Relaxed structures: TaTe2

In TaTe2, one Te atom in 18 (site 3 of 3) was replaced by Se, Sb or Bi. All runs used one cell of 27 atoms, in which the atoms and the lattice relaxed.

Se substituting for Te (site 3 of 3) in TaTe2 (C2/m), 1 in 18, relaxed in r2SCAN+D3(BJ):
27
Lattice="-7.3725 5.4654 0.0458 7.3725 5.4654 -0.0458 3.3862 0 -8.8245" pbc="T T T"
Ta 3.369 3.644 -8.813
Te 5.537 1.838 -8.7
Te 5.537 5.449 -8.7
Te 5.534 9.109 -8.699
Ta 4.429 1.825 -6.277
Ta 4.429 5.462 -6.277
Ta 4.432 9.109 -6.278
Te 2.389 3.644 -6.118
Te -4.984 5.455 -6.1
Te 2.388 7.297 -6.146
Te 6.447 3.644 -5.493
Te 6.442 7.284 -5.484
Te -0.93 5.468 -5.438
Te 4.29 5.455 -3.366
Te -3.084 3.644 -3.331
Te -3.082 7.297 -3.321
Te 0.955 3.644 -2.691
Te 8.348 5.472 -2.749
Te 0.975 7.281 -2.704
Ta -1.075 1.815 -2.538
Ta -1.075 5.472 -2.538
Ta -1.046 9.109 -2.531
Se -1.905 9.109 -0.209
Te -2.154 1.8 -0.107
Te -2.154 5.487 -0.107
Ta 0.004 0.002 -0.002
Ta 0.004 7.285 -0.002

Se substituting for Te (site 3 of 3) in TaTe2 (C2/m), 1 in 18, relaxed in rVV10:
27
Lattice="-7.4986 5.5298 0.0446 7.4986 5.5298 -0.0446 3.442 0 -8.9437" pbc="T T T"
Ta 3.425 3.687 -8.933
Te 5.654 1.87 -8.828
Te 5.654 5.503 -8.828
Te 5.61 9.216 -8.829
Ta 4.504 1.851 -6.374
Ta 4.504 5.522 -6.374
Ta 4.5 9.216 -6.372
Te 2.422 3.687 -6.191
Te -5.076 5.525 -6.174
Te 2.423 7.378 -6.218
Te 6.565 3.687 -5.573
Te 6.553 7.372 -5.563
Te -0.945 5.531 -5.518
Te -3.149 3.687 -3.371
Te 4.36 5.519 -3.406
Te -3.138 7.384 -3.361
Te 8.492 5.542 -2.796
Te 0.994 7.36 -2.751
Te 0.979 3.687 -2.74
Ta -1.095 1.844 -2.561
Ta -1.095 5.529 -2.561
Ta -1.061 9.216 -2.553
Se -1.922 9.216 -0.198
Te -2.212 1.828 -0.097
Te -2.212 5.545 -0.097
Ta 0.006 0.051 -0.001
Ta 0.006 7.322 -0.001

Se substituting for Te (site 3 of 3) in TaTe2 (C2/m), 1 in 18, relaxed in HSE06+D3(BJ):
27
Lattice="-7.0708 5.3285 -0.0604 7.0708 5.3285 0.0604 3.1224 0 -8.5315" pbc="T T T"
Ta 3.107 3.552 -8.525
Te 5.279 1.795 -8.436
Te 5.279 5.31 -8.436
Te 5.272 8.881 -8.436
Ta 4.145 1.774 -6.053
Ta 4.145 5.33 -6.053
Ta 4.148 8.881 -6.052
Te 2.11 3.552 -5.868
Te 2.103 7.116 -5.895
Te 9.173 5.317 -5.834
Te 6.159 3.552 -5.264
Te -0.914 5.33 -5.319
Te 6.157 7.103 -5.259
Te -3.059 3.552 -3.263
Te -3.059 7.112 -3.256
Te 4.012 5.321 -3.196
Te 0.979 3.552 -2.652
Te -6.075 5.333 -2.722
Te 0.996 7.1 -2.661
Ta -1.051 1.77 -2.471
Ta -1.051 5.335 -2.471
Ta -1.028 8.881 -2.46
Se -1.939 8.881 -0.173
Te -2.15 1.755 -0.076
Te -2.15 5.349 -0.076
Ta 0.001 7.111 -0.003
Ta 0.001 10.651 -0.003

Sb substituting for Te (site 3 of 3) in TaTe2 (C2/m), 1 in 18, relaxed in r2SCAN+D3(BJ):
27
Lattice="-7.3717 5.4657 0.0113 7.3717 5.4657 -0.0113 3.3448 0 -8.8113" pbc="T T T"
Ta 3.351 3.644 -8.807
Te 5.497 1.822 -8.691
Te 5.497 5.466 -8.691
Te 5.528 9.11 -8.705
Ta 4.416 1.823 -6.256
Ta 4.416 5.465 -6.256
Ta 4.428 9.11 -6.272
Te 2.383 3.644 -6.107
Te -4.989 5.453 -6.108
Te 2.383 7.3 -6.12
Te 6.433 3.644 -5.478
Te -0.937 5.468 -5.452
Te 6.434 7.286 -5.463
Te -3.084 3.644 -3.35
Te 4.277 5.463 -3.35
Te -3.095 7.29 -3.338
Te 0.962 3.644 -2.703
Te 8.323 5.455 -2.719
Te 0.951 7.298 -2.708
Ta -1.068 1.819 -2.551
Ta -1.068 5.468 -2.551
Ta -1.113 9.11 -2.538
Te -2.132 1.804 -0.118
Te -2.132 5.483 -0.118
Sb -2.209 9.11 -0.094
Ta 0.015 7.328 -0.001
Ta 0.015 10.891 -0.001

Sb substituting for Te (site 3 of 3) in TaTe2 (C2/m), 1 in 18, relaxed in rVV10:
27
Lattice="-7.5131 5.534 0.0224 7.5131 5.534 -0.0224 3.4221 0 -8.944" pbc="T T T"
Ta 3.429 3.689 -8.936
Te 5.615 1.842 -8.837
Te 5.615 5.537 -8.837
Te 5.652 9.223 -8.847
Ta 4.508 1.85 -6.365
Ta 4.508 5.528 -6.365
Ta 4.521 9.223 -6.379
Te 2.433 3.689 -6.19
Te -5.074 5.522 -6.179
Te 2.439 7.391 -6.201
Te 6.567 3.689 -5.574
Te 6.567 7.375 -5.557
Te -0.946 5.537 -5.534
Te -3.139 3.689 -3.39
Te 4.361 5.529 -3.399
Te -3.152 7.384 -3.377
Te 0.983 3.689 -2.752
Te 8.488 5.522 -2.781
Te 0.975 7.39 -2.758
Ta -1.083 1.839 -2.576
Ta -1.083 5.54 -2.576
Ta -1.128 9.223 -2.564
Te -2.175 1.826 -0.107
Te -2.175 5.553 -0.107
Sb -2.254 9.223 -0.081
Ta 0.016 7.42 -0.003
Ta 0.016 11.026 -0.003

Sb substituting for Te (site 3 of 3) in TaTe2 (C2/m), 1 in 18, relaxed in HSE06+D3(BJ):
27
Lattice="-7.0714 5.3242 -0.08 7.0714 5.3242 0.08 3.0999 0 -8.5255" pbc="T T T"
Ta 3.105 3.549 -8.521
Te 5.277 8.874 -8.452
Te 5.265 1.785 -8.433
Te 5.265 5.314 -8.433
Ta 4.153 8.874 -6.056
Ta 4.139 1.773 -6.041
Ta 4.139 5.326 -6.041
Te 2.107 3.549 -5.862
Te 2.107 7.112 -5.877
Te 9.179 5.311 -5.797
Te 6.155 3.549 -5.261
Te -0.912 5.325 -5.327
Te 6.16 7.098 -5.247
Te -3.056 3.549 -3.28
Te -3.066 7.101 -3.27
Te 4.005 5.322 -3.19
Te 0.99 3.549 -2.661
Te -6.088 5.318 -2.745
Te 0.983 7.105 -2.665
Ta -1.04 1.773 -2.479
Ta -1.04 5.326 -2.479
Ta -1.075 8.874 -2.471
Te -2.14 1.759 -0.085
Te -2.14 5.339 -0.085
Sb -2.211 8.874 -0.074
Ta 0.019 7.12 -0.001
Ta 0.019 10.627 -0.001

Bi substituting for Te (site 3 of 3) in TaTe2 (C2/m), 1 in 18, relaxed in r2SCAN+D3(BJ):
27
Lattice="-7.4354 5.4596 0.0231 7.4354 5.4596 -0.0231 3.3866 0 -8.8083" pbc="T T T"
Ta 3.391 3.64 -8.805
Te 5.538 1.816 -8.699
Te 5.538 5.464 -8.699
Te 5.578 9.099 -8.716
Ta 4.466 1.826 -6.256
Ta 4.466 5.453 -6.256
Ta 4.482 9.099 -6.279
Te 2.426 3.64 -6.1
Te -5 5.448 -6.093
Te 2.436 7.291 -6.116
Te 6.486 3.64 -5.476
Te 6.49 7.276 -5.473
Te -0.945 5.463 -5.449
Te -3.092 3.64 -3.344
Te 4.336 5.454 -3.346
Te -3.099 7.285 -3.323
Te 0.966 3.64 -2.709
Te 8.388 5.45 -2.742
Te 0.952 7.289 -2.719
Ta -1.068 1.821 -2.549
Ta -1.068 5.458 -2.549
Ta -1.113 9.099 -2.53
Te -2.14 1.801 -0.115
Te -2.14 5.479 -0.115
Ta -7.402 5.439 0.017
Ta 0.034 7.301 -0.006
Bi -2.318 9.099 -0.04

Bi substituting for Te (site 3 of 3) in TaTe2 (C2/m), 1 in 18, relaxed in rVV10:
27
Lattice="-7.571 5.5235 0.0333 7.571 5.5235 -0.0333 3.46 0 -8.9382" pbc="T T T"
Ta 3.467 3.682 -8.93
Te 5.697 9.206 -8.856
Te 5.656 1.836 -8.841
Te 5.656 5.529 -8.841
Ta 4.552 1.852 -6.363
Ta 4.552 5.513 -6.363
Ta 4.569 9.206 -6.385
Te 2.471 3.682 -6.181
Te -5.084 5.514 -6.161
Te 2.487 7.375 -6.194
Te 6.615 3.682 -5.568
Te 6.617 7.36 -5.564
Te -0.954 5.528 -5.53
Te -3.147 3.682 -3.384
Te 4.418 5.515 -3.395
Te -3.153 7.373 -3.362
Te 0.989 3.682 -2.756
Te 8.549 5.515 -2.803
Te 0.978 7.374 -2.769
Ta -1.082 1.841 -2.574
Ta -1.082 5.524 -2.574
Ta -1.123 9.206 -2.555
Te -2.185 1.821 -0.106
Te -2.185 5.543 -0.106
Ta -7.535 5.506 0.025
Ta 0.036 7.382 -0.008
Bi -2.366 9.206 -0.02

Bi substituting for Te (site 3 of 3) in TaTe2 (C2/m), 1 in 18, relaxed in HSE06+D3(BJ):
27
Lattice="-7.1302 5.3147 -0.0742 7.1302 5.3147 0.0742 3.1332 0 -8.5264" pbc="T T T"
Ta 3.133 3.543 -8.52
Te 5.32 8.858 -8.465
Te 5.293 1.772 -8.443
Te 5.293 5.314 -8.443
Ta 4.199 8.858 -6.065
Ta 4.179 1.778 -6.04
Ta 4.179 5.308 -6.04
Te 2.136 3.543 -5.858
Te 2.154 7.095 -5.873
Te 2.154 10.62 -5.873
Te 6.201 3.543 -5.255
Te -0.922 5.318 -5.33
Te 6.208 7.083 -5.256
Te -3.069 3.543 -3.279
Te -3.073 7.094 -3.261
Te 4.057 5.307 -3.187
Te 0.99 3.543 -2.664
Te 0.984 7.09 -2.679
Te 0.984 10.626 -2.679
Ta -1.046 1.773 -2.481
Ta -1.046 5.314 -2.481
Ta -1.07 8.858 -2.469
Te -2.152 1.754 -0.084
Ta -7.09 5.318 -0.08
Te -2.152 5.332 -0.084
Ta 0.041 7.082 -0.006
Bi -2.29 8.858 -0.023
